Relaxed structures: Ag2Sn3Se8

Films of Ag2Sn3Se8 were cut with (100) or (110) faces. Each has the bulk's composition, and bare surfaces. Indices refer to the conventional cell of the ordered crystal (C2/m). The in-plane lattice was held at the bulk's, and all atoms relaxed.

Ag2Sn3Se8 (C2/m), relaxed in r2SCAN+rVV10:
{"group": "C2/m", "cell": {"a": 12.812, "b": 7.581, "c": 6.924, "beta": 98.35}, "sites": [["Ag", "4i", 0.2144, 0.5, 0.0596], ["Se", "4i", 0.1205, 0.5, 0.3826], ["Se", "4i", 0.1207, 0, 0.3542], ["Se", "8j", 0.13, 0.233, 0.8527], ["Sn", "2a", 0, 0, 0], ["Sn", "4h", 0, 0.2527, 0.5]]}

The (100) surface of Ag2Sn3Se8 (C2/m), 12.5 Å film, relaxed in r2SCAN:
26
Lattice="6.9455 0 0 0 7.617 0 0 0 24.5524" pbc="T T F"
Se 6.614 1.945 7.362
Se 3.166 3.809 7.417
Se 6.614 5.672 7.362
Se 3.118 0 7.575
Ag 0.852 0 8.898
Sn 4.426 1.928 8.924
Sn 0.826 3.809 8.862
Sn 4.426 5.689 8.924
Se 5.579 0 10.451
Se 5.594 3.809 10.525
Se 2.135 2.022 10.557
Se 2.135 5.595 10.557
Ag 0.93 0 12.026
Ag 2.03 3.809 12.526
Se 4.312 0 14.028
Se 0.825 1.787 13.995
Se 0.825 5.83 13.995
Se 4.326 3.809 14.102
Sn 5.48 1.88 15.629
Sn 5.48 5.737 15.629
Sn 2.134 0 15.691
Ag 2.108 3.809 15.655
Se 6.788 3.809 16.978
Se 6.74 0 17.136
Se 3.291 1.864 17.191
Se 3.291 5.753 17.191

The (100) surface of Ag2Sn3Se8 (C2/m), 12.5 Å film, relaxed in PBEsol:
26
Lattice="6.9247 0 0 0 7.5663 0 0 0 24.5524" pbc="T T F"
Se 6.577 1.912 7.448
Se 6.577 5.655 7.448
Se 3.131 3.783 7.489
Se 3.047 0 7.678
Sn 0.798 3.783 8.946
Ag 0.809 0 8.976
Sn 4.392 1.919 9.005
Sn 4.392 5.647 9.005
Se 5.555 0 10.539
Se 2.13 2.014 10.645
Se 5.569 3.783 10.625
Se 2.13 5.553 10.645
Ag 0.941 0 11.977
Ag 2.01 3.783 12.575
Se 4.307 0 13.927
Se 0.821 1.77 13.908
Se 0.821 5.797 13.908
Se 4.321 3.783 14.014
Sn 5.484 1.864 15.547
Sn 5.484 5.702 15.547
Sn 2.153 0 15.606
Ag 2.142 3.783 15.577
Se 6.829 3.783 16.874
Se 6.745 0 17.063
Se 3.299 1.872 17.104
Se 3.299 5.695 17.104

The (100) surface of Ag2Sn3Se8 (C2/m), 12.5 Å film, relaxed in r2SCAN+rVV10:
26
Lattice="6.9234 0 0 0 7.5785 0 0 0 24.5524" pbc="T T F"
Se 6.647 1.925 7.407
Se 6.647 5.653 7.407
Se 3.214 3.789 7.464
Se 3.157 0 7.623
Sn 0.877 3.789 8.901
Ag 0.899 0 8.954
Sn 4.471 1.916 8.973
Sn 4.471 5.662 8.973
Se 5.588 0 10.517
Se 2.19 2.012 10.597
Se 5.645 3.789 10.581
Se 2.19 5.567 10.597
Ag 0.988 0 12.006
Ag 1.962 3.789 12.546
Se 4.229 0 13.972
Se 0.761 1.778 13.955
Se 4.286 3.789 14.035
Se 0.761 5.801 13.955
Sn 5.403 1.873 15.579
Ag 2.052 3.789 15.599
Sn 5.403 5.705 15.579
Sn 2.073 0 15.652
Se 6.717 3.789 16.929
Se 6.66 0 17.089
Se 3.227 1.864 17.145
Se 3.227 5.715 17.145

The (110) surface of Ag2Sn3Se8 (C2/m), 13.0 Å film, relaxed in r2SCAN:
26
Lattice="6.9455 -0.0096 0 -0.9968 7.4772 0 0 0 24.3496" pbc="T T F"
Se 5.032 2.192 5.811
Se -0.538 4.071 6.145
Ag 5.804 0.381 7.662
Sn 3.383 2.882 7.683
Se 2.463 5.288 7.862
Se 1.421 1.393 7.999
Sn 0.152 3.814 8.719
Se 5.697 6.173 9.433
Se 4.963 2.542 9.673
Sn 3.475 5.205 10.566
Se 1.437 3.563 11.047
Se 3.462 -0.002 11.389
Ag -0.113 7.339 11.465
Ag 0.097 4.749 12.885
Se 4.464 4.603 12.96
Se 6.488 1.038 13.303
Sn 3.454 6.874 13.783
Se 2.963 2.059 14.676
Se 1.232 5.905 14.917
Sn 0.828 0.797 15.63
Se 6.505 3.208 16.351
Se 4.466 6.79 16.488
Sn 4.543 1.718 16.667
Ag 2.122 4.22 16.687
Se 1.518 0.54 18.205
Se 2.894 2.409 18.538

The (110) surface of Ag2Sn3Se8 (C2/m), 13.0 Å film, relaxed in PBEsol:
26
Lattice="6.9247 0.0016 0 -0.982 7.3136 0 0 0 24.3496" pbc="T T F"
Se 5.075 2.069 5.894
Se -0.449 3.913 6.22
Sn 3.38 2.759 7.744
Ag 5.796 0.367 7.751
Se 2.47 5.178 7.922
Se 1.434 1.231 8.102
Sn 0.18 3.67 8.796
Se 5.713 6.038 9.483
Se 4.96 2.423 9.751
Sn 3.484 5.05 10.591
Se 1.466 3.395 11.119
Se 3.41 0.019 11.362
Ag -0.114 7.201 11.488
Ag 0.117 4.625 12.862
Se 4.499 4.494 12.988
Se 6.443 1.119 13.231
Sn 3.443 6.777 13.758
Se 2.95 2.091 14.599
Se 1.215 5.789 14.866
Sn 0.805 0.842 15.553
Se 6.476 3.283 16.248
Se 4.458 6.649 16.428
Sn 4.529 1.754 16.606
Ag 2.114 4.147 16.599
Se 1.433 0.599 18.129
Se 2.835 2.445 18.456

The (110) surface of Ag2Sn3Se8 (C2/m), 13.0 Å film, relaxed in r2SCAN+rVV10:
26
Lattice="6.9234 0.0227 0 -0.959 7.3839 0 0 0 24.3496" pbc="T T F"
Se 5.069 2.135 5.857
Se -0.479 3.981 6.206
Ag 5.827 0.33 7.677
Sn 3.429 2.793 7.743
Se 2.503 5.199 7.908
Se 1.477 1.287 8.042
Sn 0.205 3.707 8.772
Se 5.734 6.08 9.477
Se 5.01 2.468 9.737
Sn 3.508 5.114 10.592
Se 1.503 3.443 11.085
Se 2.462 7.386 11.358
Ag -0.106 7.273 11.489
Ag 0.145 4.671 12.86
Se 4.501 4.581 12.992
Se 6.42 1.14 13.265
Sn 3.455 6.853 13.757
Se 2.912 2.115 14.612
Se 1.229 5.887 14.872
Sn 0.793 0.854 15.578
Se 6.445 3.296 16.308
Se 4.46 6.768 16.441
Sn 4.493 1.79 16.606
Ag 2.095 4.253 16.672
Se 1.478 0.579 18.143
Se 2.853 2.448 18.492
